Relaxed structures: AlBN2

In AlBN2, every Al atom was replaced by Sc, Ga or In. Each began in the structure of AlBN2, and the atoms and the lattice relaxed within its symmetry.

AlBN2 (P-6m2), unstable to distortion according to a learned potential, relaxed in r2SCAN+rVV10 (VASP):
{"group": "P-6m2", "cell": {"a": 2.86, "c": 6.902}, "sites": [["Al", "1b", 0, 0, 0.5], ["B", "1a", 0, 0, 0], ["N", "1d", "1/3", "2/3", 0.5], ["N", "1e", "2/3", "1/3", 0]]}

ScBN2 (P-6m2), unstable to distortion according to a learned potential, relaxed in r2SCAN+rVV10 (VASP):
{"group": "P-6m2", "cell": {"a": 3.168, "c": 6.703}, "sites": [["B", "1a", 0, 0, 0], ["N", "1d", "1/3", "2/3", 0.5], ["N", "1e", "2/3", "1/3", 0], ["Sc", "1b", 0, 0, 0.5]]}

GaBN2 (P-6m2), unstable to distortion according to a learned potential, relaxed in r2SCAN+rVV10 (VASP):
{"group": "P-6m2", "cell": {"a": 2.926, "c": 6.749}, "sites": [["B", "1a", 0, 0, 0], ["Ga", "1b", 0, 0, 0.5], ["N", "1d", "1/3", "2/3", 0.5], ["N", "1e", "2/3", "1/3", 0]]}

GaBN2 (P-6m2), unstable to distortion according to a learned potential, relaxed in rev-vdW-DF2 (VASP):
{"group": "P-6m2", "cell": {"a": 2.937, "c": 6.823}, "sites": [["B", "1a", 0, 0, 0], ["Ga", "1b", 0, 0, 0.5], ["N", "1d", "1/3", "2/3", 0.5], ["N", "1e", "2/3", "1/3", 0]]}

InBN2 (P-6m2), unstable to distortion according to a learned potential, relaxed in r2SCAN+rVV10 (VASP):
{"group": "P-6m2", "cell": {"a": 3.229, "c": 6.654}, "sites": [["B", "1a", 0, 0, 0], ["In", "1b", 0, 0, 0.5], ["N", "1d", "1/3", "2/3", 0.5], ["N", "1e", "2/3", "1/3", 0]]}

ScBN2 (P-6m2), held on the lattice of AlBN2, relaxed in r2SCAN+rVV10 (VASP):
{"group": "P-6m2", "cell": {"a": 2.86, "c": 6.901}, "sites": [["B", "1a", 0, 0, 0], ["N", "1d", "1/3", "2/3", 0.5], ["N", "1e", "2/3", "1/3", 0], ["Sc", "1b", 0, 0, 0.5]]}
